Relaxed structures: Ni4FeRu3

Hydrostatic pressure was applied to Ni4FeRu3. The atoms and the lattice relaxed at each pressure.

Ni4FeRu3 (R-3m), spin-polarized, relaxed in RPBE (VASP):
{"group": "R-3m", "cell": {"a": 5.204, "c": 12.806}, "sites": [["Fe", "3a", 0, 0, 0], ["Ni", "3b", 0, 0, 0.5], ["Ni", "9d", 0, 0.5, 0.5], ["Ru", "9e", 0, 0.5, 0]]}

Ni4FeRu3 (R-3m), at 2.5 GPa, spin-polarized, relaxed in PBE (GPAW):
{"group": "R-3m", "cell": {"a": 5.157, "c": 12.623}, "sites": [["Fe", "3b", 0, 0, 0.5], ["Ni", "3a", 0, 0, 0], ["Ni", "9e", 0, 0.5, 0], ["Ru", "9d", 0, 0.5, 0.5]]}

Ni4FeRu3 (R-3m), at 2.5 GPa, spin-polarized, relaxed in RPBE (VASP):
{"group": "R-3m", "cell": {"a": 5.184, "c": 12.749}, "sites": [["Fe", "3a", 0, 0, 0], ["Ni", "3b", 0, 0, 0.5], ["Ni", "9d", 0, 0.5, 0.5], ["Ru", "9e", 0, 0.5, 0]]}

Ni4FeRu3 (R-3m), at 5 GPa, spin-polarized, relaxed in PBE (GPAW):
{"group": "R-3m", "cell": {"a": 5.141, "c": 12.572}, "sites": [["Fe", "3b", 0, 0, 0.5], ["Ni", "3a", 0, 0, 0], ["Ni", "9e", 0, 0.5, 0], ["Ru", "9d", 0, 0.5, 0.5]]}

Ni4FeRu3 (R-3m), at 5 GPa, spin-polarized, relaxed in RPBE (VASP):
{"group": "R-3m", "cell": {"a": 5.166, "c": 12.696}, "sites": [["Fe", "3a", 0, 0, 0], ["Ni", "3b", 0, 0, 0.5], ["Ni", "9d", 0, 0.5, 0.5], ["Ru", "9e", 0, 0.5, 0]]}

Ni4FeRu3 (R-3m), at 7.5 GPa, spin-polarized, relaxed in PBE (GPAW):
{"group": "R-3m", "cell": {"a": 5.125, "c": 12.525}, "sites": [["Fe", "3b", 0, 0, 0.5], ["Ni", "3a", 0, 0, 0], ["Ni", "9e", 0, 0.5, 0], ["Ru", "9d", 0, 0.5, 0.5]]}

Ni4FeRu3 (R-3m), at 7.5 GPa, spin-polarized, relaxed in RPBE (VASP):
{"group": "R-3m", "cell": {"a": 5.149, "c": 12.644}, "sites": [["Fe", "3b", 0, 0, 0.5], ["Ni", "3a", 0, 0, 0], ["Ni", "9e", 0, 0.5, 0], ["Ru", "9d", 0, 0.5, 0.5]]}
